Relaxed structures: AgGaSe2

In AgGaSe2, one Ag atom in 8 was replaced by Rh, Er or Lu. All runs used one cell of 32 atoms, in which the atoms and the lattice relaxed.

Rh substituting for Ag in AgGaSe2 (I-42d), 1 in 8, spin-polarized, relaxed in r2SCAN (VASP):
{"group": "I-4", "cell": {"a": 8.536, "c": 21.513}, "sites": [["Ag", "2a", 0, 0, 0], ["Ag", "2b", 0, 0, 0.5], ["Ag", "2c", 0, 0.5, 0.25], ["Ag", "8g", 0.2361, 0.7452, 0.6262], ["Ga", "4e", 0, 0, 0.2467], ["Ga", "4f", 0, 0.5, 0.0035], ["Ga", "8g", 0.2452, 0.2524, 0.6276], ["Rh", "2d", 0, 0.5, 0.75], ["Se", "8g", 0.0132, 0.2354, 0.185], ["Se", "8g", 0.015, 0.7386, 0.4343], ["Se", "8g", 0.0162, 0.2463, 0.697], ["Se", "8g", 0.0177, 0.7313, 0.9387]]}

Rh substituting for Ag in AgGaSe2 (I-42d), 1 in 8, spin-polarized, relaxed in PBEsol (VASP) (doubtful):
{"group": "I-4", "cell": {"a": 8.374, "c": 21.981}, "sites": [["Ag", "2a", 0, 0, 0], ["Ag", "2b", 0, 0, 0.5], ["Ag", "2c", 0, 0.5, 0.25], ["Ag", "8g", 0.241, 0.7472, 0.6263], ["Ga", "4e", 0, 0, 0.2481], ["Ga", "4f", 0, 0.5, 0.0025], ["Ga", "8g", 0.246, 0.2526, 0.6266], ["Rh", "2d", 0, 0.5, 0.75], ["Se", "8g", 0.0112, 0.2383, 0.1862], ["Se", "8g", 0.0117, 0.741, 0.4352], ["Se", "8g", 0.0117, 0.2501, 0.6946], ["Se", "8g", 0.0126, 0.7356, 0.9383]]}

Lu substituting for Ag in AgGaSe2 (I-42d), 1 in 8, relaxed in r2SCAN (VASP):
{"group": "I-4", "cell": {"a": 8.521, "c": 22.689}, "sites": [["Ag", "2a", 0, 0, 0], ["Ag", "2b", 0, 0, 0.5], ["Ag", "2c", 0, 0.5, 0.25], ["Ag", "8g", 0.245, 0.754, 0.1266], ["Ga", "4e", 0, 0, 0.248], ["Ga", "4f", 0, 0.5, 0.0016], ["Ga", "8g", 0.2415, 0.2472, 0.1191], ["Lu", "2d", 0, 0.5, 0.75], ["Se", "8g", 0.0106, 0.7364, 0.438], ["Se", "8g", 0.0113, 0.7346, 0.9402], ["Se", "8g", 0.0205, 0.2395, 0.1857], ["Se", "8g", 0.0214, 0.2405, 0.6831]]}

Lu substituting for Ag in AgGaSe2 (I-42d), 1 in 8, relaxed in PBEsol (VASP):
{"group": "I-4", "cell": {"a": 8.399, "c": 22.784}, "sites": [["Ag", "2a", 0, 0, 0], ["Ag", "2b", 0, 0, 0.5], ["Ag", "2c", 0, 0.5, 0.25], ["Ag", "8g", 0.2435, 0.25, 0.8722], ["Ga", "4e", 0, 0, 0.2462], ["Ga", "4f", 0, 0.5, 0.0016], ["Ga", "8g", 0.2398, 0.2495, 0.1187], ["Lu", "2d", 0, 0.5, 0.75], ["Se", "8g", 0.0039, 0.7397, 0.4377], ["Se", "8g", 0.008, 0.7376, 0.9398], ["Se", "8g", 0.0151, 0.2432, 0.1857], ["Se", "8g", 0.0214, 0.2371, 0.6841]]}
